Relaxed structures: WReTe4

In WReTe4 at 6 GPa, every Te atom was replaced by S or Se. Each began in the structure of WReTe4, and the atoms and the lattice relaxed at 6 GPa within its symmetry.

WReS4 (P-6m2), at 6 GPa, relaxed in r2SCAN+rVV10 (VASP):
{"group": "P-6m2", "cell": {"a": 3.125, "c": 11.659}, "sites": [["Re", "1e", "2/3", "1/3", 0], ["S", "2g", 0, 0, 0.1333], ["S", "2i", "2/3", "1/3", 0.3652], ["W", "1b", 0, 0, 0.5]]}

WReS4 (P-6m2), at 6 GPa, relaxed in rev-vdW-DF2 (VASP):
{"group": "P-6m2", "cell": {"a": 3.106, "c": 11.662}, "sites": [["Re", "1e", "2/3", "1/3", 0], ["S", "2g", 0, 0, 0.1363], ["S", "2i", "2/3", "1/3", 0.3634], ["W", "1b", 0, 0, 0.5]]}

WReSe4 (P-6m2), at 6 GPa, relaxed in r2SCAN+rVV10 (VASP):
{"group": "P-6m2", "cell": {"a": 3.242, "c": 12.336}, "sites": [["Re", "1e", "2/3", "1/3", 0], ["Se", "2g", 0, 0, 0.1346], ["Se", "2i", "2/3", "1/3", 0.3639], ["W", "1b", 0, 0, 0.5]]}

WReSe4 (P-6m2), at 6 GPa, relaxed in rev-vdW-DF2 (VASP):
{"group": "P-6m2", "cell": {"a": 3.216, "c": 12.392}, "sites": [["Re", "1e", "2/3", "1/3", 0], ["Se", "2g", 0, 0, 0.1379], ["Se", "2i", "2/3", "1/3", 0.3621], ["W", "1b", 0, 0, 0.5]]}
